Crystal record: NbMoAs2 (Pmm2)

NbMoAs2 was built from NbMoN2 (Pmm2; itself made from NbN by substitution) by replacing N by As.

Method
We optimised the atoms and lattice with plane-wave PBEsol in GPAW, keeping the symmetry. For comparison we relaxed it with the machine-learned potential PET-OMAD-S, r2SCAN (VASP) and PW91 (Quantum ESPRESSO).

Computing times, on virtual CPUs of a shared server
Method | k-points | One run
PBEsol (GPAW) | 12×12×7 | 2.9 min on 4 CPUs
PW91 (Quantum ESPRESSO) | 12×12×7 | not given
r2SCAN (VASP) | 12×12×7 | not given
PET-OMAD-S | n/a | under 1 s on 1 CPU
One run is the wall time to compute the 4-atom cell from scratch, at fixed geometry with those k-points, plus any analysis of its bands, orbitals and charges, which differs between methods.

The density of states is a broadened average over interpolated bands, and can be 20% or more from the value at the Fermi level itself.

Structure
data_NbMoAs2
_symmetry_space_group_name_H-M 'Pmm2'
_symmetry_Int_Tables_number 25
_cell_length_a 3.348
_cell_length_b 3.387
_cell_length_c 5.805
_cell_angle_alpha 90
_cell_angle_beta 90
_cell_angle_gamma 90
loop_
_atom_site_label
_atom_site_fract_x
_atom_site_fract_y
_atom_site_fract_z
As1 0 0 0.6623
As2 0.5 0 0.1713
Nb1 0.5 0.5 0.8343
Mo1 0 0.5 0.332

Properties
Property | Method and value
Formation energy (eV/atom) | PBEsol gives −0.524, PET-OMAD-S gives −0.514, r2SCAN gives −0.537, PW91 gives −0.445
Volume per atom (Å³) | PBEsol gives 16.46, PET-OMAD-S gives 16.39, r2SCAN gives 16.85, PW91 gives 17.09
Bulk modulus (GPa) | PET-OMAD-S gives 169
Density of states at E_F (states/eV per atom) | PBEsol gives 0.43, r2SCAN gives 0.41, PW91 gives 0.45
Shear modulus (GPa) | PET-OMAD-S gives 92
Debye temperature from elasticity (K) | PET-OMAD-S gives 428
Highest phonon at Γ (cm⁻¹) | PET-OMAD-S gives 282

It has no band gap in PBEsol, and the states at the Fermi level are mainly Mo d and Nb d.

Stability
At 0 K, local-orbital PW91 in the program SIESTA finds no imaginary vibration at the zone centre.